Relaxed structures: TiZnGa

Superlattices of TiZnGa and TiMgGa were built with (0001) interfaces. Each has n planes of Zn and then n of Mg, and n was varied. Each stands free: its atoms and lattice relaxed, so the two kinds of layer share one in-plane lattice. The two pure crystals are given unstrained, in the same structure.

TiZnGa (P63/mmc), relaxed in r2SCAN (our DFT code):
{"group": "P6_3/mmc", "cell": {"a": 4.203, "c": 5.905}, "sites": [["Ga", "2d", "1/3", "2/3", 0.75], ["Ti", "2a", 0, 0, 0], ["Zn", "2c", "1/3", "2/3", 0.25]]}

TiZnGa (P63/mmc), relaxed in SOGGA (VASP):
{"group": "P6_3/mmc", "cell": {"a": 4.176, "c": 5.834}, "sites": [["Ga", "2d", "1/3", "2/3", 0.75], ["Ti", "2a", 0, 0, 0], ["Zn", "2c", "1/3", "2/3", 0.25]]}

TiZnGa (P63/mmc), relaxed in HSEsol (our DFT code):
{"group": "P6_3/mmc", "cell": {"a": 4.186, "c": 5.821}, "sites": [["Ga", "2d", "1/3", "2/3", 0.75], ["Ti", "2a", 0, 0, 0], ["Zn", "2c", "1/3", "2/3", 0.25]]}

Ti2MgZnGa2 (P-6m2), 1 + 1 superlattice, relaxed in PBEsol (our DFT code):
{"group": "P-6m2", "cell": {"a": 4.31, "c": 5.868}, "sites": [["Ga", "1c", "1/3", "2/3", 0], ["Ga", "1f", "2/3", "1/3", 0.5], ["Mg", "1e", "2/3", "1/3", 0], ["Ti", "2g", 0, 0, 0.2541], ["Zn", "1d", "1/3", "2/3", 0.5]]}

Ti2MgZnGa2 (P-6m2), 1 + 1 superlattice, relaxed in SOGGA (VASP):
{"group": "P-6m2", "cell": {"a": 4.304, "c": 5.848}, "sites": [["Ga", "1c", "1/3", "2/3", 0], ["Ga", "1f", "2/3", "1/3", 0.5], ["Mg", "1e", "2/3", "1/3", 0], ["Ti", "2g", 0, 0, 0.2543], ["Zn", "1d", "1/3", "2/3", 0.5]]}

Ti2MgZnGa2 (P-6m2), 1 + 1 superlattice, relaxed in LDA (GPAW):
{"group": "P-6m2", "cell": {"a": 4.259, "c": 5.819}, "sites": [["Ga", "1c", "1/3", "2/3", 0], ["Ga", "1f", "2/3", "1/3", 0.5], ["Mg", "1e", "2/3", "1/3", 0], ["Ti", "2g", 0, 0, 0.2541], ["Zn", "1d", "1/3", "2/3", 0.5]]}

Ti2MgZnGa2 (P-6m2), 1 + 1 superlattice, relaxed in r2SCAN+D3(BJ)-ATM (our DFT code):
{"group": "P-6m2", "cell": {"a": 4.312, "c": 5.883}, "sites": [["Ga", "1c", "1/3", "2/3", 0], ["Ga", "1f", "2/3", "1/3", 0.5], ["Mg", "1e", "2/3", "1/3", 0], ["Ti", "2g", 0, 0, 0.2546], ["Zn", "1d", "1/3", "2/3", 0.5]]}

Ti2MgZnGa2 (P-6m2), 1 + 1 superlattice, relaxed in HSEsol (our DFT code):
{"group": "P-6m2", "cell": {"a": 4.302, "c": 5.838}, "sites": [["Ga", "1c", "1/3", "2/3", 0], ["Ga", "1f", "2/3", "1/3", 0.5], ["Mg", "1e", "2/3", "1/3", 0], ["Ti", "2g", 0, 0, 0.2541], ["Zn", "1d", "1/3", "2/3", 0.5]]}

Ti2MgZnGa2 (P-6m2), 1 + 1 superlattice, relaxed in HSE06 (our DFT code):
{"group": "P-6m2", "cell": {"a": 4.347, "c": 5.887}, "sites": [["Ga", "1c", "1/3", "2/3", 0], ["Ga", "1f", "2/3", "1/3", 0.5], ["Mg", "1e", "2/3", "1/3", 0], ["Ti", "2g", 0, 0, 0.2541], ["Zn", "1d", "1/3", "2/3", 0.5]]}

Ti2MgZnGa2 (P-3m1), 2 + 2 superlattice, relaxed in PBEsol (our DFT code):
{"group": "P-3m1", "cell": {"a": 4.314, "c": 11.709}, "sites": [["Ga", "2d", "1/3", "2/3", 0.3774], ["Ga", "2d", "1/3", "2/3", 0.8704], ["Mg", "2d", "1/3", "2/3", 0.1222], ["Ti", "1a", 0, 0, 0], ["Ti", "1b", 0, 0, 0.5], ["Ti", "2c", 0, 0, 0.2546], ["Zn", "2d", "1/3", "2/3", 0.6252]]}

Ti2MgZnGa2 (P-3m1), 2 + 2 superlattice, relaxed in LDA (GPAW):
{"group": "P-3m1", "cell": {"a": 4.262, "c": 11.611}, "sites": [["Ga", "2d", "1/3", "2/3", 0.3776], ["Ga", "2d", "1/3", "2/3", 0.8698], ["Mg", "2d", "1/3", "2/3", 0.1218], ["Ti", "1a", 0, 0, 0], ["Ti", "1b", 0, 0, 0.5], ["Ti", "2c", 0, 0, 0.2547], ["Zn", "2d", "1/3", "2/3", 0.6252]]}

Ti2MgZnGa2 (P-3m1), 2 + 2 superlattice, relaxed in r2SCAN+D3(BJ)-ATM (our DFT code):
{"group": "P-3m1", "cell": {"a": 4.316, "c": 11.74}, "sites": [["Ga", "2d", "1/3", "2/3", 0.3768], ["Ga", "2d", "1/3", "2/3", 0.8713], ["Mg", "2d", "1/3", "2/3", 0.1224], ["Ti", "1a", 0, 0, 0], ["Ti", "1b", 0, 0, 0.5], ["Ti", "2c", 0, 0, 0.2544], ["Zn", "2d", "1/3", "2/3", 0.6251]]}

Ti2MgZnGa2 (P-3m1), 2 + 2 superlattice, relaxed in HSEsol (our DFT code):
{"group": "P-3m1", "cell": {"a": 4.306, "c": 11.651}, "sites": [["Ga", "2d", "1/3", "2/3", 0.3771], ["Ga", "2d", "1/3", "2/3", 0.8712], ["Mg", "2d", "1/3", "2/3", 0.1225], ["Ti", "1a", 0, 0, 0], ["Ti", "1b", 0, 0, 0.5], ["Ti", "2c", 0, 0, 0.2541], ["Zn", "2d", "1/3", "2/3", 0.6257]]}

TiMgGa (P63/mmc), relaxed in PBEsol (our DFT code):
{"group": "P6_3/mmc", "cell": {"a": 4.448, "c": 5.86}, "sites": [["Ga", "2d", "1/3", "2/3", 0.75], ["Mg", "2c", "1/3", "2/3", 0.25], ["Ti", "2a", 0, 0, 0]]}

TiMgGa (P63/mmc), relaxed in SOGGA (VASP):
{"group": "P6_3/mmc", "cell": {"a": 4.442, "c": 5.846}, "sites": [["Ga", "2d", "1/3", "2/3", 0.75], ["Mg", "2c", "1/3", "2/3", 0.25], ["Ti", "2a", 0, 0, 0]]}

TiMgGa (P63/mmc), relaxed in LDA (GPAW):
{"group": "P6_3/mmc", "cell": {"a": 4.395, "c": 5.806}, "sites": [["Ga", "2d", "1/3", "2/3", 0.75], ["Mg", "2c", "1/3", "2/3", 0.25], ["Ti", "2a", 0, 0, 0]]}

TiMgGa (P63/mmc), relaxed in r2SCAN+D3(BJ)-ATM (our DFT code):
{"group": "P6_3/mmc", "cell": {"a": 4.446, "c": 5.871}, "sites": [["Ga", "2d", "1/3", "2/3", 0.75], ["Mg", "2c", "1/3", "2/3", 0.25], ["Ti", "2a", 0, 0, 0]]}

TiMgGa (P63/mmc), relaxed in HSEsol (our DFT code):
{"group": "P6_3/mmc", "cell": {"a": 4.428, "c": 5.836}, "sites": [["Ga", "2d", "1/3", "2/3", 0.75], ["Mg", "2c", "1/3", "2/3", 0.25], ["Ti", "2a", 0, 0, 0]]}

TiMgGa (P63/mmc), relaxed in HSE06 (our DFT code):
{"group": "P6_3/mmc", "cell": {"a": 4.467, "c": 5.883}, "sites": [["Ga", "2d", "1/3", "2/3", 0.75], ["Mg", "2c", "1/3", "2/3", 0.25], ["Ti", "2a", 0, 0, 0]]}
